Relaxed structures: Ni2SiGe

In Ni2SiGe, every Ni atom was replaced by Co, Pd, Hf or Pt. Each began in the structure of Ni2SiGe, and the atoms and the lattice relaxed within its symmetry.

Co2SiGe (Pmc21), relaxed in PBE (VASP):
{"group": "Pmc2_1", "cell": {"a": 3.044, "b": 6.085, "c": 5.372}, "sites": [["Co", "2a", 0, 0.054, 0.5009], ["Co", "2b", 0.5, 0.4522, 0.4947], ["Ge", "2b", 0.5, 0.188, 0.8098], ["Si", "2a", 0, 0.315, 0.1947]]}

Co2SiGe (Pmc21), relaxed in PBEsol (SIESTA):
{"group": "Pmc2_1", "cell": {"a": 2.996, "b": 5.996, "c": 5.381}, "sites": [["Co", "2a", 0, 0.0576, 0.5018], ["Co", "2b", 0.5, 0.449, 0.4938], ["Ge", "2b", 0.5, 0.1877, 0.8108], ["Si", "2a", 0, 0.3149, 0.1936]]}

Pd2SiGe (Pmc21), relaxed in PBEsol (SIESTA):
{"group": "Pmc2_1", "cell": {"a": 3.469, "b": 6.233, "c": 5.687}, "sites": [["Ge", "2b", 0.5, 0.1754, 0.8223], ["Pd", "2a", 0, 0.0657, 0.502], ["Pd", "2b", 0.5, 0.4414, 0.4925], ["Si", "2a", 0, 0.3262, 0.1831]]}

Hf2SiGe (Pmma), relaxed in PBEsol (SIESTA):
{"group": "Pmma", "cell": {"a": 6.62, "b": 3.73, "c": 6.449}, "sites": [["Ge", "2e", 0.25, 0, 0.1664], ["Hf", "2b", 0, 0.5, 0], ["Hf", "2c", 0, 0, 0.5], ["Si", "2f", 0.25, 0.5, 0.6666]]}

Pt2SiGe (Pmc21), relaxed in PBEsol (SIESTA):
{"group": "Pmc2_1", "cell": {"a": 3.671, "b": 6.036, "c": 5.674}, "sites": [["Ge", "2b", 0.5, 0.1601, 0.8196], ["Pt", "2a", 0, 0.0687, 0.4969], ["Pt", "2b", 0.5, 0.4486, 0.5003], ["Si", "2a", 0, 0.3379, 0.1832]]}

Pd2SiGe (Pmc21), held on the lattice of Ni2SiGe, relaxed in PBE (VASP):
{"group": "Pmc2_1", "cell": {"a": 3.405, "b": 5.755, "c": 5.3}, "sites": [["Ge", "2b", 0.5, 0.1682, 0.8339], ["Pd", "2a", 0, 0.0711, 0.5116], ["Pd", "2b", 0.5, 0.4345, 0.4839], ["Si", "2a", 0, 0.3323, 0.1707]]}

Pd2SiGe (Pmc21), held on the lattice of Ni2SiGe, relaxed in PBEsol (SIESTA):
{"group": "Pmc2_1", "cell": {"a": 3.39, "b": 5.628, "c": 5.237}, "sites": [["Ge", "2b", 0.5, 0.1647, 0.8365], ["Pd", "2a", 0, 0.0733, 0.5144], ["Pd", "2b", 0.5, 0.4322, 0.481], ["Si", "2a", 0, 0.3356, 0.168]]}
